Relaxed structures: Sc2InGaO6

In Sc2InGaO6, one Ga atom in 4 was replaced by Zn, Cd or Sn. All runs used one cell of 40 atoms, in which the atoms and the lattice relaxed.

Zn substituting for Ga in Sc2InGaO6 (R3), 1 in 4, spin-polarized, relaxed in PBEsol:
{"group": "R3", "cell": {"a": 10.543, "c": 14.209}, "sites": [["Ga", "9b", 0.1665, 0.8329, 0.935], ["In", "3a", 0, 0, 0.3899], ["In", "9b", 0.1673, 0.3348, 0.7226], ["O", "9b", 0.0028, 0.1534, 0.5004], ["O", "9b", 0.0049, 0.6512, 0.5051], ["O", "9b", 0.0085, 0.8179, 0.3322], ["O", "9b", 0.0089, 0.3184, 0.3319], ["O", "9b", 0.0159, 0.1866, 0.8374], ["O", "9b", 0.017, 0.8589, 0.9996], ["O", "9b", 0.1719, 0.4846, 0.838], ["O", "9b", 0.1765, 0.6917, 0.3329], ["Sc", "3a", 0, 0, 0.1073], ["Sc", "3a", 0, 0, 0.8944], ["Sc", "9b", 0.1667, 0.832, 0.4396], ["Sc", "9b", 0.1672, 0.8326, 0.2271], ["Zn", "3a", 0, 0, 0.6025]]}

Cd substituting for Ga in Sc2InGaO6 (R3), 1 in 4, spin-polarized, relaxed in PBEsol:
{"group": "R3", "cell": {"a": 10.607, "c": 14.285}, "sites": [["Cd", "3a", 0, 0, 0.6056], ["Ga", "9b", 0.0003, 0.5003, 0.6028], ["In", "3a", 0, 0, 0.3888], ["In", "9b", 0.1684, 0.3387, 0.7247], ["O", "9b", 0.0052, 0.6507, 0.5064], ["O", "9b", 0.0069, 0.8192, 0.3318], ["O", "9b", 0.0097, 0.3208, 0.3304], ["O", "9b", 0.0154, 0.1853, 0.8362], ["O", "9b", 0.0185, 0.8608, 0.9999], ["O", "9b", 0.1595, 0.0047, 0.4951], ["O", "9b", 0.1622, 0.6916, 0.3345], ["O", "9b", 0.1741, 0.4856, 0.8383], ["Sc", "3a", 0, 0, 0.1067], ["Sc", "3a", 0, 0, 0.8945], ["Sc", "9b", 0.0038, 0.5026, 0.8941], ["Sc", "9b", 0.1653, 0.8316, 0.4405]]}

Sn substituting for Ga in Sc2InGaO6 (R3), 1 in 4, relaxed in PBEsol:
{"group": "R3", "cell": {"a": 10.637, "c": 14.197}, "sites": [["Ga", "9b", 0.0021, 0.5008, 0.6027], ["In", "3a", 0, 0, 0.3802], ["In", "9b", 0.1676, 0.3374, 0.7223], ["O", "9b", 0.006, 0.6517, 0.5054], ["O", "9b", 0.0079, 0.8155, 0.3327], ["O", "9b", 0.0097, 0.3169, 0.332], ["O", "9b", 0.0147, 0.1863, 0.8369], ["O", "9b", 0.0182, 0.8613, 0.9995], ["O", "9b", 0.1523, 0.0018, 0.5019], ["O", "9b", 0.1739, 0.6925, 0.3334], ["O", "9b", 0.1753, 0.486, 0.8385], ["Sc", "3a", 0, 0, 0.1053], ["Sc", "3a", 0, 0, 0.8933], ["Sc", "9b", 0.0011, 0.501, 0.1079], ["Sc", "9b", 0.0085, 0.5052, 0.8934], ["Sn", "3a", 0, 0, 0.6016]]}
